Relaxed structures: SrNbPO2

In SrNbPO2, every O atom was replaced by S or Se. Each began in the structure of SrNbPO2, and the atoms and the lattice relaxed within its symmetry.

SrNbPO2 (P4/mmm), unstable to distortion according to a learned potential, relaxed in LAK (VASP):
{"group": "P4/mmm", "cell": {"a": 4.103, "c": 5.058}, "sites": [["Nb", "1d", 0.5, 0.5, 0.5], ["O", "2e", 0, 0.5, 0.5], ["P", "1c", 0.5, 0.5, 0], ["Sr", "1a", 0, 0, 0]]}

SrNbPO2 (P4/mmm), unstable to distortion according to a learned potential, relaxed in MS-PBEl (VASP):
{"group": "P4/mmm", "cell": {"a": 4.088, "c": 5.047}, "sites": [["Nb", "1d", 0.5, 0.5, 0.5], ["O", "2e", 0, 0.5, 0.5], ["P", "1c", 0.5, 0.5, 0], ["Sr", "1a", 0, 0, 0]]}

SrNbPS2 (P4/mmm), unstable to distortion according to a learned potential, relaxed in PBEsol (Quantum ESPRESSO):
{"group": "P4/mmm", "cell": {"a": 4.786, "c": 4.839}, "sites": [["Nb", "1d", 0.5, 0.5, 0.5], ["P", "1c", 0.5, 0.5, 0], ["S", "2e", 0, 0.5, 0.5], ["Sr", "1a", 0, 0, 0]]}

SrNbPS2 (P4/mmm), unstable to distortion according to a learned potential, relaxed in LAK (VASP):
{"group": "P4/mmm", "cell": {"a": 4.891, "c": 4.915}, "sites": [["Nb", "1d", 0.5, 0.5, 0.5], ["P", "1c", 0.5, 0.5, 0], ["S", "2e", 0, 0.5, 0.5], ["Sr", "1a", 0, 0, 0]]}

SrNbPS2 (P4/mmm), unstable to distortion according to a learned potential, relaxed in MS-PBEl (VASP):
{"group": "P4/mmm", "cell": {"a": 4.857, "c": 4.9}, "sites": [["Nb", "1d", 0.5, 0.5, 0.5], ["P", "1c", 0.5, 0.5, 0], ["S", "2e", 0, 0.5, 0.5], ["Sr", "1a", 0, 0, 0]]}

SrNbPSe2 (P4/mmm), unstable to distortion according to a learned potential, relaxed in PBEsol (Quantum ESPRESSO):
{"group": "P4/mmm", "cell": {"a": 5.054, "c": 4.787}, "sites": [["Nb", "1d", 0.5, 0.5, 0.5], ["P", "1c", 0.5, 0.5, 0], ["Se", "2e", 0, 0.5, 0.5], ["Sr", "1a", 0, 0, 0]]}

SrNbPSe2 (P4/mmm), unstable to distortion according to a learned potential, relaxed in LAK (VASP):
{"group": "P4/mmm", "cell": {"a": 5.189, "c": 4.847}, "sites": [["Nb", "1d", 0.5, 0.5, 0.5], ["P", "1c", 0.5, 0.5, 0], ["Se", "2e", 0, 0.5, 0.5], ["Sr", "1a", 0, 0, 0]]}

SrNbPSe2 (P4/mmm), unstable to distortion according to a learned potential, relaxed in MS-PBEl (VASP):
{"group": "P4/mmm", "cell": {"a": 5.127, "c": 4.842}, "sites": [["Nb", "1d", 0.5, 0.5, 0.5], ["P", "1c", 0.5, 0.5, 0], ["Se", "2e", 0, 0.5, 0.5], ["Sr", "1a", 0, 0, 0]]}
